Relaxed structures: CuAlSe2

In CuAlSe2, every Se atom was replaced by S or Te. Each began in the structure of CuAlSe2, and the atoms and the lattice relaxed within its symmetry.

CuAlSe2 (P42/m), relaxed in r2SCAN (VASP):
{"group": "P4_2/m", "cell": {"a": 5.856, "c": 6.142}, "sites": [["Al", "2e", 0, 0, 0.25], ["Cu", "2c", 0, 0.5, 0], ["Se", "4j", 0.2018, 0.7523, 0.5]]}

CuAlSe2 (P42/m), relaxed in PBEsol (VASP):
{"group": "P4_2/m", "cell": {"a": 5.695, "c": 6.111}, "sites": [["Al", "2e", 0, 0, 0.25], ["Cu", "2c", 0, 0.5, 0], ["Se", "4j", 0.2022, 0.7373, 0.5]]}

CuAlSe2 (P42/m), relaxed in HSE06 (VASP):
{"group": "P4_2/m", "cell": {"a": 6.061, "c": 6.169}, "sites": [["Al", "2e", 0, 0, 0.25], ["Cu", "2c", 0, 0.5, 0], ["Se", "4j", 0.2009, 0.769, 0.5]]}

CuAlS2 (P42/m), relaxed in r2SCAN (VASP):
{"group": "P4_2/m", "cell": {"a": 5.647, "c": 5.904}, "sites": [["Al", "2e", 0, 0, 0.25], ["Cu", "2c", 0, 0.5, 0], ["S", "4j", 0.2, 0.7668, 0.5]]}

CuAlS2 (P42/m), relaxed in PBEsol (VASP):
{"group": "P4_2/m", "cell": {"a": 5.509, "c": 5.896}, "sites": [["Al", "2e", 0, 0, 0.25], ["Cu", "2c", 0, 0.5, 0], ["S", "4j", 0.2004, 0.754, 0.5]]}

CuAlS2 (P42/m), relaxed in HSE06 (VASP):
{"group": "P4_2/m", "cell": {"a": 5.923, "c": 5.918}, "sites": [["Al", "2e", 0, 0, 0.25], ["Cu", "2c", 0, 0.5, 0], ["S", "4j", 0.2011, 0.7895, 0.5]]}

CuAlTe2 (P42/m), relaxed in PBEsol (VASP):
{"group": "P4_2/m", "cell": {"a": 6.079, "c": 6.445}, "sites": [["Al", "2e", 0, 0, 0.25], ["Cu", "2c", 0, 0.5, 0], ["Te", "4j", 0.2102, 0.7235, 0.5]]}

CuAlTe2 (P42/m), relaxed in HSE06 (VASP):
{"group": "P4_2/m", "cell": {"a": 6.443, "c": 6.636}, "sites": [["Al", "2e", 0, 0, 0.25], ["Cu", "2c", 0, 0.5, 0], ["Te", "4j", 0.2056, 0.7555, 0.5]]}

CuAlS2 (P42/m), held on the lattice of CuAlSe2, relaxed in r2SCAN (VASP):
{"group": "P4_2/m", "cell": {"a": 5.855, "c": 6.142}, "sites": [["Al", "2e", 0, 0, 0.25], ["Cu", "2c", 0, 0.5, 0], ["S", "4j", 0.2005, 0.7889, 0.5]]}

CuAlS2 (P42/m), held on the lattice of CuAlSe2, relaxed in PBEsol (VASP):
{"group": "P4_2/m", "cell": {"a": 5.695, "c": 6.111}, "sites": [["Al", "2e", 0, 0, 0.25], ["Cu", "2c", 0, 0.5, 0], ["S", "4j", 0.2007, 0.7744, 0.5]]}

CuAlS2 (P42/m), held on the lattice of CuAlSe2, relaxed in HSE06 (VASP) (doubtful: a control may not isolate what it is meant to, or may not be quite as described):
{"group": "P4_2/m", "cell": {"a": 6.106, "c": 6.178}, "sites": [["Al", "2e", 0, 0, 0.25], ["Cu", "2c", 0, 0.5, 0], ["S", "4j", 0.1901, 0.2011, 0]]}
